Relaxed structures from a DFT study of interstitial Au in ZrO2 (P42/nmc)

They can include metastable forms and reference structures, such as a clean host or a free molecule. Learned potentials proposed many of the starting structures, and made any amorphous part.

A periodic cell (AuO40Zr20, charge -1), relaxed in HSE06:
61
Lattice="3.6008 7.2017 -5.2272 3.6008 7.2017 5.2272 7.2017 -3.6008 -5.2272" pbc="T T T"
O 9.915 4.394 -9.316
O 9.567 2.407 -7.889
O 8.027 4.539 -7.688
Zr 9.811 4.463 -6.598
Zr 6.369 4.393 -6.452
Zr 9.988 8.006 -6.253
O 6.843 6.294 -5.888
O 6.265 2.576 -5.494
O 10.073 2.781 -5.47
O 13.399 9.767 -5.502
O 6.463 -0.741 -5.3
O 9.947 6.112 -5.318
O 4.635 4.62 -5.086
O 8.116 4.347 -5.023
O 8.443 8.048 -4.86
O 8.447 0.903 -4.731
Au 5.562 8.018 -4.652
O 11.511 8.103 -4.693
Zr 11.697 10.15 -4.079
Zr 4.575 2.674 -4.006
Zr 8.069 6.204 -3.992
Zr 8.188 9.909 -4.021
Zr 8.226 2.719 -3.786
Zr 7.964 -0.72 -3.653
Zr 4.103 6.112 -3.734
Zr 11.552 6.315 -3.726
O 6.249 5.922 -3.187
O 2.722 2.535 -3.097
O 6.363 2.917 -2.991
O 10.048 2.57 -2.893
O 9.998 9.743 -2.866
O 6.345 10.043 -2.944
O 9.74 6.286 -2.719
O 6.297 -0.793 -2.524
O 4.757 1.056 -2.487
O 8.348 11.712 -2.472
O 4.349 4.438 -2.441
O 7.938 8.056 -2.433
O 8.251 4.378 -2.336
O 8.14 0.927 -2.176
O 4.465 8.03 -2.248
O 11.667 7.621 -1.99
Zr 2.861 0.906 -1.801
Zr 6.28 4.517 -1.488
Zr 6.559 11.717 -1.48
Zr 9.733 8.066 -1.433
Zr 2.669 4.467 -1.157
Zr 6.263 8.215 -1.213
Zr 9.913 4.562 -1.072
O 5.954 6.337 -0.624
O 3.179 2.588 -0.495
O 6.542 10.03 -0.36
O 6.364 2.759 -0.3
O 7.817 4.736 0.06
O 4.529 4.497 0.218
O 8.048 7.995 0.157
O 4.726 8.231 0.375
Zr 4.58 6.333 1.134
Zr 8.347 6.258 1.333
O 6.428 6.557 1.995
O 4.418 8.131 2.988

A periodic cell (AuO40Zr20, charge -3), relaxed in HSE06:
61
Lattice="3.6008 7.2017 -5.2272 3.6008 7.2017 5.2272 7.2017 -3.6008 -5.2272" pbc="T T T"
O 9.688 2.683 -7.941
O 8.09 4.499 -7.715
Zr 6.351 4.421 -6.624
Zr 9.794 4.418 -6.559
O 6.956 6.179 -5.855
O 6.603 2.629 -5.637
O 10.182 2.654 -5.557
O 9.998 6.164 -5.461
O 13.325 9.804 -5.505
O 4.742 4.468 -5.185
O 8.339 4.331 -4.965
O 11.497 8.116 -4.954
O 8.327 0.795 -4.922
O 8.559 8.042 -4.878
O 7.062 -2.684 -4.423
Au 5.88 7.818 -4.094
Zr 8.14 6.15 -4.002
Zr 8.001 9.82 -4.03
Zr 11.597 9.968 -4.039
Zr 8.046 2.624 -3.871
Zr 4.076 5.905 -3.899
Zr 11.632 6.417 -3.938
Zr 7.936 -0.882 -3.753
Zr 4.281 2.857 -3.836
O 6.31 5.743 -3.167
O 9.915 2.529 -2.957
O 6.256 2.825 -3.036
O 9.845 9.885 -2.963
O 6.167 -0.789 -2.765
O 2.526 2.503 -2.837
O 9.884 6.209 -2.812
O 6.318 10.142 -2.841
O 4.575 1.052 -2.41
O 11.603 8.006 -2.358
O 8.202 11.814 -2.411
O 8.052 0.912 -2.335
O 8.193 4.335 -2.335
O 4.412 4.456 -2.319
O 8.005 8.101 -2.323
O 4.475 8.384 -2.027
Zr 6.39 11.757 -1.454
Zr 2.817 0.854 -1.437
Zr 6.325 4.508 -1.404
Zr 9.804 8.141 -1.411
Zr 2.581 4.483 -1.339
Zr 6.295 0.824 -1.231
Zr 9.857 4.584 -1.117
Zr 6.282 8.274 -1.112
O 3.141 2.731 -0.494
O 6.335 6.381 -0.48
O 6.444 2.723 -0.417
O 9.811 6.504 -0.219
O 6.234 10.07 -0.202
O 7.99 4.602 0.21
O 4.762 4.478 0.292
O 8.018 8.262 0.256
O 4.708 8.121 0.555
Zr 8.104 6.414 1.244
Zr 4.497 6.216 1.261
O 6.345 6.451 2.181
O 4.464 7.854 3.366

A periodic cell (AuO40Zr20, charge -2, net moment 1 μB), relaxed in HSE06:
61
Lattice="3.6008 7.2017 -5.2272 3.6008 7.2017 5.2272 7.2017 -3.6008 -5.2272" pbc="T T T"
O 9.945 4.429 -9.283
O 9.548 2.419 -7.884
O 7.976 4.508 -7.726
O 9.86 6.343 -7.633
Zr 9.759 4.421 -6.648
Zr 6.359 4.409 -6.451
Zr 10.004 7.948 -6.204
O 6.896 6.283 -5.897
O 6.233 2.583 -5.521
O 10.132 2.774 -5.481
O 13.369 9.782 -5.489
O 6.441 -0.754 -5.346
O 9.97 6.045 -5.252
O 8.111 4.302 -5.05
O 4.632 4.662 -5.095
O 8.492 0.91 -4.755
O 8.457 8.023 -4.844
Au 5.541 8.046 -4.688
O 11.508 8.081 -4.687
Zr 11.675 10.151 -4.093
Zr 4.578 2.691 -4.018
Zr 8.066 6.164 -3.998
Zr 8.15 9.878 -4.008
Zr 4.788 -0.908 -3.882
Zr 8.213 2.673 -3.774
Zr 7.897 -0.727 -3.657
Zr 4.109 6.149 -3.724
Zr 11.545 6.291 -3.696
O 6.252 5.922 -3.194
O 2.735 2.559 -3.075
O 6.349 2.991 -3.033
O 10.062 2.568 -2.906
O 9.976 9.714 -2.892
O 6.332 10.103 -2.928
O 9.717 6.301 -2.706
O 4.791 1.08 -2.492
O 8.354 11.729 -2.483
O 8.261 4.378 -2.354
O 4.348 4.462 -2.439
O 7.917 8.086 -2.432
O 8.107 0.996 -2.177
O 4.458 8.008 -2.211
O 11.656 7.624 -1.992
Zr 2.885 0.894 -1.825
Zr 6.29 4.513 -1.488
Zr 6.554 11.739 -1.49
Zr 9.713 8.07 -1.443
Zr 2.665 4.454 -1.161
Zr 6.249 8.228 -1.2
Zr 9.908 4.577 -1.065
O 5.974 6.332 -0.631
O 3.194 2.57 -0.492
O 6.559 10.058 -0.359
O 6.376 2.737 -0.321
O 7.838 4.723 0.05
O 4.554 4.471 0.213
O 8.035 8.017 0.156
O 4.818 8.232 0.422
Zr 4.601 6.311 1.121
O 6.443 6.562 1.997
O 4.417 8.154 2.986

A periodic cell (AuO40Zr20, charge -3), relaxed in HSE06:
61
Lattice="3.6008 7.2017 -5.2272 3.6008 7.2017 5.2272 7.2017 -3.6008 -5.2272" pbc="T T T"
O 9.994 4.448 -9.342
O 9.55 2.432 -7.915
O 7.991 4.513 -7.745
O 9.841 6.343 -7.65
Zr 9.759 4.439 -6.608
Zr 6.355 4.249 -6.448
Zr 10.007 7.977 -6.224
O 6.878 6.22 -5.942
O 10.14 2.747 -5.518
O 13.39 9.768 -5.497
O 6.391 -0.715 -5.353
O 6.517 2.458 -5.396
O 9.979 6.094 -5.278
O 4.634 4.592 -5.119
O 8.163 4.304 -5.042
O 8.449 8.042 -4.851
O 8.633 0.836 -4.687
Au 5.609 8.024 -4.621
O 11.417 8.153 -4.621
Zr 11.684 10.185 -4.107
Zr 4.57 2.703 -3.993
Zr 8.072 6.17 -3.999
Zr 8.173 9.918 -4.039
Zr 4.778 -0.879 -3.888
Zr 8.165 2.629 -3.792
Zr 4.099 6.128 -3.76
Zr 7.898 -0.781 -3.651
Zr 11.614 6.332 -3.738
O 6.229 5.824 -3.266
O 2.756 2.556 -3.016
O 6.318 2.958 -2.974
O 10.046 2.597 -2.906
O 9.962 9.75 -2.85
O 6.395 10.047 -2.857
O 9.761 6.264 -2.728
O 8.409 11.864 -2.551
O 4.784 1.058 -2.488
O 4.331 4.472 -2.461
O 7.848 7.878 -2.451
O 8.235 4.374 -2.362
O 8.123 0.976 -2.16
O 4.447 8.068 -2.201
O 11.642 7.641 -1.976
Zr 2.892 0.842 -1.779
Zr 6.271 4.554 -1.492
Zr 9.639 8.081 -1.469
Zr 6.629 11.716 -1.514
Zr 2.642 4.437 -1.181
Zr 6.231 8.331 -1.173
Zr 9.9 4.592 -1.125
O 5.953 6.384 -0.691
O 3.221 2.57 -0.479
O 6.374 2.769 -0.305
O 6.208 10.154 -0.234
O 7.834 4.761 0.042
O 7.994 8.11 0.144
O 4.592 4.477 0.174
O 4.745 8.208 0.44
Zr 4.58 6.3 1.117
O 6.453 6.637 1.927
O 4.448 8.16 3.038

A periodic cell (AuO40Zr20, charge +4, net moment 1 μB), relaxed in DD-RSH-CAM:
61
Lattice="3.6008 7.2017 -5.2272 3.6008 7.2017 5.2272 7.2017 -3.6008 -5.2272" pbc="T T T"
O 9.877 2.73 -8.13
O 8.059 4.476 -7.7
Zr 9.837 4.443 -6.611
Zr 6.266 4.495 -6.587
O 6.38 6.251 -5.619
O 6.232 2.687 -5.528
O 9.963 2.707 -5.496
O 9.887 6.271 -5.526
O 13.64 9.939 -5.512
O 8.143 4.396 -5.157
O 8.051 0.993 -5.132
O 4.497 4.434 -5.094
O 11.665 8.189 -5.067
O 8.052 8.103 -4.775
O 4.803 8.101 -4.596
Zr 8.244 6.095 -4.116
Zr 7.952 -0.671 -4.05
Zr 8.098 2.706 -3.983
Zr 4.368 6.079 -4.009
Zr 4.559 2.701 -3.875
Zr 11.719 6.463 -3.885
Zr 11.675 9.915 -3.945
Au 6.336 8.106 -3.324
O 6.325 6.151 -3.131
O 6.286 10.058 -3.118
O 6.321 -0.992 -2.895
O 2.711 2.667 -2.918
O 6.349 2.708 -2.887
O 9.839 2.695 -2.862
O 9.861 6.381 -2.892
O 9.878 9.83 -2.916
O 8.098 0.866 -2.484
O 4.512 4.509 -2.471
O 8.086 4.526 -2.529
O 8.084 11.709 -2.47
O 11.71 8.11 -2.432
O 4.567 0.918 -2.241
O 7.845 8.156 -2.071
O 4.635 7.968 -1.968
Zr 2.726 0.901 -1.366
Zr 6.375 0.878 -1.366
Zr 2.725 4.512 -1.352
Zr 6.306 4.47 -1.366
Zr 9.785 4.528 -1.404
Zr 9.921 8.135 -1.368
Zr 6.307 11.768 -1.336
Zr 6.256 8.104 -0.649
O 2.731 2.755 -0.38
O 6.217 2.713 -0.31
O 9.978 6.29 -0.288
O 6.388 6.17 -0.216
O 6.221 10.044 -0.217
O 8.149 4.433 0.136
O 4.522 4.588 0.124
O 8.072 8.069 0.449
O 4.582 8.135 0.578
Zr 4.613 2.907 1.147
Zr 8.075 6.173 1.32
Zr 4.439 6.273 1.378
O 6.294 6.342 2.307
O 4.449 8.071 3.123

A periodic cell (AuO40Zr20, charge +3), relaxed in DD-RSH-CAM:
61
Lattice="3.6008 7.2017 -5.2272 3.6008 7.2017 5.2272 7.2017 -3.6008 -5.2272" pbc="T T T"
O 9.929 2.759 -8.124
O 8.136 4.566 -7.573
Zr 9.936 4.466 -6.57
Zr 6.307 4.508 -6.539
O 6.118 6.301 -5.627
O 9.984 2.701 -5.523
O 9.845 6.285 -5.467
O 13.491 9.816 -5.531
O 6.266 2.726 -5.418
O 8.083 1.012 -5.104
O 4.448 4.419 -5.061
O 8.147 4.431 -5.056
O 11.629 8.118 -5.051
O 7.818 8.081 -4.591
Zr 7.95 -0.741 -4.139
Zr 4.367 6.149 -4.102
Zr 8.295 6.074 -3.959
Zr 11.774 9.85 -3.955
Zr 8.124 2.696 -3.925
Zr 11.75 6.362 -3.896
Zr 8.31 10.046 -3.872
Zr 4.6 2.753 -3.839
Au 6.241 8.08 -3.378
O 6.273 10.04 -3.182
O 6.319 6.136 -3.148
O 6.361 -0.946 -2.852
O 2.746 2.665 -2.935
O 9.898 2.675 -2.885
O 6.372 2.69 -2.804
O 9.913 6.387 -2.843
O 10.03 9.949 -2.837
O 8.124 0.881 -2.489
O 11.777 8.11 -2.461
O 4.532 4.478 -2.417
O 8.121 4.531 -2.403
O 8.119 11.655 -2.419
O 4.563 0.884 -2.082
O 4.74 8.039 -2.144
O 8.122 8.426 -1.941
Zr 6.432 0.845 -1.361
Zr 2.675 0.89 -1.423
Zr 6.303 11.697 -1.384
Zr 6.31 4.406 -1.299
Zr 2.738 4.472 -1.335
Zr 9.918 4.533 -1.263
Zr 10.005 8.196 -1.349
Zr 6.428 8.102 -0.741
O 2.44 2.676 -0.441
O 6.346 6.163 -0.252
O 9.827 6.413 -0.26
O 6.178 10.001 -0.255
O 6.192 2.639 -0.217
O 8.139 4.424 0.233
O 4.469 4.473 0.197
O 0.576 0.9 0.339
O 4.551 8.103 0.38
O 7.944 8.087 0.629
Zr 4.459 6.274 1.305
Zr 8.115 6.156 1.382
O 6.286 6.302 2.299
O 4.448 8.118 2.898

A periodic cell (AuO40Zr20, charge +2, net moment 1 μB), relaxed in DD-RSH-CAM:
61
Lattice="3.6008 7.2017 -5.2272 3.6008 7.2017 5.2272 7.2017 -3.6008 -5.2272" pbc="T T T"
O 9.905 2.737 -8.124
O 8.126 4.542 -7.583
Zr 9.939 4.479 -6.579
Zr 6.322 4.522 -6.539
O 6.144 6.328 -5.627
O 6.258 2.717 -5.481
O 9.947 2.72 -5.525
O 9.884 6.268 -5.468
O 13.489 9.823 -5.537
O 8.091 0.999 -5.059
O 4.457 4.426 -5.068
O 8.109 4.471 -5.022
O 11.615 8.12 -5.008
O 8.066 8.087 -4.748
Zr 4.367 6.138 -4.063
Zr 7.959 -0.732 -4.047
Zr 11.75 9.883 -3.963
Zr 4.567 2.724 -3.879
Zr 8.126 2.721 -3.924
Zr 8.29 6.129 -3.912
Zr 11.739 6.357 -3.932
Zr 8.279 10.061 -3.947
Au 6.268 8.096 -3.574
O 6.316 6.022 -3.104
O 6.31 10.177 -3.133
O 2.715 2.632 -2.96
O 9.903 2.619 -2.914
O 6.348 2.76 -2.872
O 9.984 9.918 -2.878
O 6.324 -0.926 -2.845
O 9.962 6.316 -2.837
O 8.065 0.907 -2.424
O 4.47 4.47 -2.424
O 8.166 4.499 -2.378
O 11.757 8.103 -2.429
O 8.169 11.7 -2.427
O 4.574 0.941 -2.217
O 4.661 8.074 -2.191
O 8.125 8.172 -2.057
Zr 2.709 0.898 -1.462
Zr 6.309 4.465 -1.394
Zr 6.321 11.698 -1.426
Zr 6.374 0.872 -1.297
Zr 2.711 4.494 -1.322
Zr 9.986 8.177 -1.347
Zr 9.936 4.535 -1.233
Zr 6.382 8.088 -0.893
O 2.519 2.668 -0.425
O 6.245 2.707 -0.273
O 6.331 6.186 -0.271
O 6.204 9.984 -0.304
O 9.86 6.413 -0.243
O 4.461 4.51 0.178
O 8.166 4.464 0.244
O 0.557 0.91 0.388
O 4.562 8.098 0.365
O 7.957 8.097 0.503
Zr 8.128 6.205 1.341
Zr 4.486 6.288 1.311
O 6.325 6.337 2.286
O 4.466 8.038 2.918

A periodic cell (AuO40Zr20, charge +1), relaxed in DD-RSH-CAM:
61
Lattice="3.6008 7.2017 -5.2272 3.6008 7.2017 5.2272 7.2017 -3.6008 -5.2272" pbc="T T T"
O 9.852 2.698 -8.095
O 8.101 4.538 -7.584
Zr 9.907 4.464 -6.555
Zr 6.339 4.501 -6.525
O 6.321 6.344 -5.667
O 6.267 2.697 -5.494
O 9.944 2.702 -5.497
O 13.479 9.837 -5.504
O 9.94 6.205 -5.442
O 8.104 0.946 -4.985
O 8.108 4.448 -4.986
O 4.497 4.475 -5.042
O 11.608 8.108 -4.95
O 8.434 8.088 -4.787
Zr 4.344 6.155 -3.955
Zr 11.702 9.904 -3.968
Zr 8.259 10.053 -3.958
Zr 7.959 -0.746 -3.894
Zr 4.535 2.72 -3.924
Zr 8.102 2.697 -3.884
Zr 8.255 6.141 -3.896
Zr 11.688 6.337 -3.928
Au 6.311 8.098 -3.925
O 6.29 5.972 -3.064
O 6.316 10.221 -3.054
O 2.685 2.606 -2.993
O 9.899 2.601 -2.902
O 6.306 2.793 -2.9
O 9.951 9.903 -2.865
O 6.279 -0.897 -2.81
O 9.933 6.292 -2.808
O 4.407 4.465 -2.411
O 11.707 8.063 -2.356
O 8.198 11.737 -2.411
O 8.036 0.926 -2.347
O 4.569 0.956 -2.294
O 8.172 4.471 -2.35
O 4.547 8.081 -2.192
O 8.06 8.107 -2.182
Zr 2.701 0.9 -1.56
Zr 6.279 4.506 -1.43
Zr 6.327 11.7 -1.428
Zr 2.667 4.497 -1.297
Zr 9.902 8.136 -1.326
Zr 6.298 0.878 -1.194
Zr 9.907 4.528 -1.195
Zr 6.303 8.106 -1.062
O 2.701 2.656 -0.434
O 6.331 2.771 -0.276
O 6.365 6.236 -0.33
O 6.241 9.972 -0.323
O 9.868 6.396 -0.212
O 4.511 4.53 0.185
O 8.198 4.498 0.276
O 0.585 0.915 0.43
O 4.596 8.087 0.369
O 8.006 8.12 0.375
Zr 4.468 6.287 1.301
Zr 8.122 6.27 1.302
O 6.318 6.395 2.23
O 4.435 8.037 2.928

A periodic cell (AuO40Zr20, net moment 1 μB), relaxed in DD-RSH-CAM:
61
Lattice="3.6008 7.2017 -5.2272 3.6008 7.2017 5.2272 7.2017 -3.6008 -5.2272" pbc="T T T"
O 9.65 2.561 -8.005
O 8.062 4.5 -7.706
Zr 9.797 4.431 -6.551
Zr 6.36 4.41 -6.527
Zr 9.949 7.991 -6.354
O 6.795 6.25 -5.843
O 6.242 2.62 -5.541
O 10.048 2.704 -5.469
O 13.345 9.781 -5.461
O 9.929 6.125 -5.407
O 4.568 4.566 -5.095
O 8.139 4.327 -5.028
O 8.438 8.07 -4.888
O 8.31 0.908 -4.831
O 11.457 8.071 -4.775
O 7.281 -2.696 -4.55
Au 5.958 7.953 -4.237
Zr 11.599 9.997 -4.067
Zr 4.55 2.727 -3.967
Zr 8.131 6.144 -3.988
Zr 8.141 9.931 -4.021
Zr 7.953 -0.771 -3.796
Zr 8.173 2.687 -3.802
Zr 4.167 6.113 -3.811
Zr 11.643 6.317 -3.776
O 6.255 5.845 -3.178
O 2.734 2.586 -2.986
O 6.323 2.874 -2.99
O 10.002 2.67 -2.857
O 9.899 9.797 -2.908
O 6.32 10.094 -2.918
O 9.817 6.252 -2.797
O 6.267 -0.896 -2.715
O 8.258 11.75 -2.455
O 4.704 1.003 -2.448
O 8.171 4.421 -2.369
O 4.356 4.48 -2.416
O 8.093 0.934 -2.257
O 7.94 8.026 -2.347
O 11.645 7.812 -2.146
O 4.463 7.935 -2.134
Zr 2.874 0.907 -1.62
Zr 6.281 4.52 -1.467
Zr 9.737 8.087 -1.417
Zr 6.456 11.728 -1.442
Zr 2.632 4.482 -1.236
Zr 9.892 4.553 -1.184
Zr 6.237 8.216 -1.12
O 6.23 6.306 -0.464
O 2.997 2.664 -0.421
O 6.368 2.746 -0.344
O 6.289 10.059 -0.287
O 9.862 6.482 -0.161
O 4.578 4.49 0.199
O 8.066 4.597 0.182
O 7.97 8.14 0.241
O 4.675 8.136 0.468
Zr 4.543 6.253 1.2
Zr 8.171 6.346 1.274
O 6.351 6.531 2.127
O 4.503 8.195 3.17

A periodic cell (AuO40Zr20, charge -1), relaxed in DD-RSH-CAM:
61
Lattice="3.6008 7.2017 -5.2272 3.6008 7.2017 5.2272 7.2017 -3.6008 -5.2272" pbc="T T T"
O 9.911 4.376 -9.321
O 9.579 2.392 -7.903
O 8.033 4.528 -7.675
Zr 9.819 4.469 -6.598
Zr 6.372 4.405 -6.452
Zr 9.979 8.005 -6.254
O 6.842 6.292 -5.886
O 6.248 2.583 -5.516
O 10.081 2.781 -5.485
O 13.4 9.759 -5.515
O 6.449 -0.746 -5.302
O 9.944 6.113 -5.327
O 4.628 4.615 -5.073
O 8.119 4.348 -5.012
O 8.442 8.049 -4.855
O 8.429 0.92 -4.734
O 11.503 8.098 -4.696
Au 5.561 8.019 -4.637
Zr 11.704 10.139 -4.074
Zr 4.578 2.668 -4.012
Zr 8.065 6.21 -3.996
Zr 8.185 9.907 -4.026
Zr 8.232 2.73 -3.781
Zr 4.108 6.102 -3.738
Zr 11.55 6.315 -3.719
Zr 7.965 -0.69 -3.65
O 6.257 5.924 -3.179
O 2.723 2.533 -3.106
O 6.365 2.925 -3.006
O 6.345 10.061 -2.959
O 10.055 2.554 -2.912
O 9.994 9.742 -2.885
O 9.733 6.296 -2.732
O 6.291 -0.789 -2.54
O 4.755 1.066 -2.476
O 8.352 11.71 -2.461
O 4.354 4.445 -2.428
O 7.937 8.064 -2.416
O 8.261 4.368 -2.321
O 8.136 0.923 -2.174
O 4.467 8.053 -2.234
O 11.663 7.623 -1.992
Zr 2.864 0.91 -1.804
Zr 6.291 4.517 -1.491
Zr 6.56 11.713 -1.484
Zr 9.735 8.066 -1.433
Zr 2.664 4.464 -1.159
Zr 6.263 8.203 -1.204
Zr 9.916 4.559 -1.056
O 5.964 6.332 -0.616
O 3.173 2.593 -0.504
O 6.55 10.022 -0.376
O 6.363 2.756 -0.311
O 7.815 4.723 0.073
O 4.527 4.494 0.226
O 8.053 7.992 0.174
O 4.727 8.23 0.388
Zr 4.586 6.329 1.127
Zr 8.337 6.248 1.334
O 6.425 6.558 2.001
O 4.415 8.143 3.001

A periodic cell (AuO40Zr20, charge -3), relaxed in DD-RSH-CAM:
61
Lattice="3.6008 7.2017 -5.2272 3.6008 7.2017 5.2272 7.2017 -3.6008 -5.2272" pbc="T T T"
O 9.691 2.687 -7.952
O 8.092 4.5 -7.699
Zr 6.349 4.419 -6.622
Zr 9.802 4.415 -6.561
O 6.946 6.179 -5.862
O 6.602 2.626 -5.647
O 10.187 2.652 -5.57
O 9.99 6.162 -5.468
O 13.333 9.804 -5.507
O 4.744 4.458 -5.18
O 8.348 4.325 -4.961
O 8.325 0.796 -4.911
O 8.557 8.041 -4.872
O 11.488 8.112 -4.938
O 7.076 -2.666 -4.432
Au 5.887 7.809 -4.082
Zr 8.144 6.139 -4.018
Zr 8.001 9.819 -4.03
Zr 11.597 9.965 -4.039
Zr 8.049 2.622 -3.869
Zr 4.075 5.891 -3.901
Zr 11.632 6.41 -3.934
Zr 4.286 2.849 -3.837
Zr 7.941 -0.877 -3.74
O 6.33 5.724 -3.173
O 9.918 2.512 -2.97
O 6.259 2.829 -3.047
O 9.85 9.89 -2.974
O 6.319 10.165 -2.856
O 6.165 -0.773 -2.775
O 2.53 2.5 -2.848
O 9.874 6.218 -2.824
O 4.575 1.058 -2.39
O 8.206 11.823 -2.401
O 8.048 0.918 -2.322
O 8.202 4.322 -2.322
O 4.413 4.457 -2.319
O 11.608 7.994 -2.344
O 8.002 8.14 -2.304
O 4.475 8.418 -2.018
Zr 6.387 11.756 -1.458
Zr 2.812 0.855 -1.447
Zr 6.33 4.503 -1.413
Zr 9.806 8.141 -1.415
Zr 2.589 4.479 -1.337
Zr 6.294 0.823 -1.22
Zr 9.856 4.587 -1.106
Zr 6.278 8.273 -1.103
O 3.132 2.726 -0.496
O 6.33 6.374 -0.493
O 6.447 2.721 -0.426
O 9.788 6.508 -0.231
O 6.232 10.07 -0.21
O 7.992 4.598 0.221
O 4.756 4.473 0.295
O 7.997 8.255 0.276
O 4.703 8.116 0.556
Zr 8.104 6.407 1.246
Zr 4.497 6.209 1.257
O 6.343 6.458 2.171
O 4.457 7.873 3.363

A periodic cell (AuO40Zr20, charge -2, net moment 1 μB), relaxed in DD-RSH-CAM:
61
Lattice="3.6008 7.2017 -5.2272 3.6008 7.2017 5.2272 7.2017 -3.6008 -5.2272" pbc="T T T"
O 9.943 4.413 -9.294
O 9.56 2.409 -7.898
O 7.988 4.494 -7.711
O 9.85 6.341 -7.648
Zr 9.777 4.43 -6.644
Zr 6.365 4.411 -6.452
Zr 9.996 7.954 -6.211
O 6.899 6.276 -5.9
O 6.223 2.584 -5.535
O 10.144 2.777 -5.497
O 13.374 9.776 -5.495
O 6.418 -0.762 -5.353
O 9.968 6.054 -5.267
O 4.628 4.65 -5.08
O 8.116 4.302 -5.038
O 8.496 0.929 -4.763
O 8.452 8.027 -4.845
Au 5.542 8.055 -4.667
O 11.496 8.078 -4.687
Zr 11.677 10.142 -4.087
Zr 4.578 2.681 -4.02
Zr 8.07 6.168 -4.006
Zr 8.151 9.884 -4.015
Zr 4.777 -0.914 -3.884
Zr 8.209 2.677 -3.769
Zr 7.893 -0.698 -3.663
Zr 4.115 6.131 -3.722
Zr 11.546 6.292 -3.699
O 6.262 5.921 -3.19
O 2.735 2.548 -3.085
O 6.346 2.994 -3.038
O 10.061 2.561 -2.917
O 9.97 9.717 -2.903
O 6.339 10.118 -2.944
O 9.719 6.306 -2.722
O 4.781 1.082 -2.481
O 8.358 11.739 -2.466
O 4.355 4.467 -2.427
O 7.916 8.086 -2.418
O 8.259 4.375 -2.339
O 8.108 0.992 -2.173
O 4.464 8.015 -2.209
O 11.655 7.624 -1.995
Zr 2.884 0.9 -1.814
Zr 6.295 4.51 -1.485
Zr 6.555 11.735 -1.494
Zr 9.713 8.067 -1.444
Zr 2.664 4.459 -1.162
Zr 6.249 8.22 -1.191
Zr 9.902 4.57 -1.06
O 5.984 6.329 -0.624
O 3.195 2.582 -0.504
O 6.562 10.052 -0.374
O 6.375 2.733 -0.328
O 7.833 4.712 0.067
O 4.556 4.473 0.223
O 8.036 8.017 0.169
O 4.809 8.228 0.426
Zr 4.601 6.31 1.118
O 6.441 6.571 2.002
O 4.414 8.165 2.999

A periodic cell (AuO40Zr20, charge -3), relaxed in DD-RSH-CAM:
61
Lattice="3.6008 7.2017 -5.2272 3.6008 7.2017 5.2272 7.2017 -3.6008 -5.2272" pbc="T T T"
O 9.998 4.443 -9.354
O 9.564 2.423 -7.933
O 8.001 4.496 -7.728
O 9.828 6.345 -7.667
Zr 9.77 4.451 -6.6
Zr 6.358 4.26 -6.451
Zr 10.005 7.981 -6.231
O 6.884 6.214 -5.945
O 10.151 2.745 -5.538
O 13.395 9.766 -5.509
O 6.519 2.468 -5.411
O 9.98 6.102 -5.288
O 4.628 4.578 -5.105
O 8.178 4.304 -5.025
O 8.451 8.04 -4.846
O 8.626 0.846 -4.692
Au 5.618 8.013 -4.602
O 11.415 8.151 -4.626
Zr 11.689 10.175 -4.099
Zr 4.568 2.695 -3.985
Zr 8.068 6.171 -3.997
Zr 8.167 9.917 -4.048
Zr 4.766 -0.885 -3.887
Zr 8.157 2.627 -3.79
Zr 4.106 6.118 -3.768
Zr 11.613 6.336 -3.738
Zr 7.891 -0.758 -3.647
O 6.236 5.823 -3.26
O 2.753 2.552 -3.026
O 6.315 2.962 -2.983
O 10.044 2.588 -2.928
O 9.955 9.755 -2.864
O 6.397 10.058 -2.873
O 9.76 6.267 -2.746
O 4.778 1.06 -2.478
O 8.406 11.876 -2.537
O 4.333 4.476 -2.449
O 7.854 7.878 -2.435
O 8.238 4.37 -2.343
O 8.118 0.976 -2.162
O 4.449 8.088 -2.19
O 11.638 7.645 -1.98
Zr 2.889 0.844 -1.774
Zr 6.275 4.553 -1.492
Zr 9.645 8.081 -1.468
Zr 6.623 11.714 -1.516
Zr 2.635 4.434 -1.183
Zr 6.231 8.318 -1.169
Zr 9.9 4.596 -1.115
O 5.965 6.381 -0.683
O 3.224 2.575 -0.494
O 6.373 2.765 -0.312
O 6.207 10.144 -0.252
O 9.969 6.488 -0.133
O 7.827 4.748 0.063
O 4.596 4.478 0.183
O 7.999 8.112 0.159
O 4.738 8.208 0.449
Zr 4.584 6.299 1.114
O 6.453 6.637 1.931
O 4.445 8.165 3.051
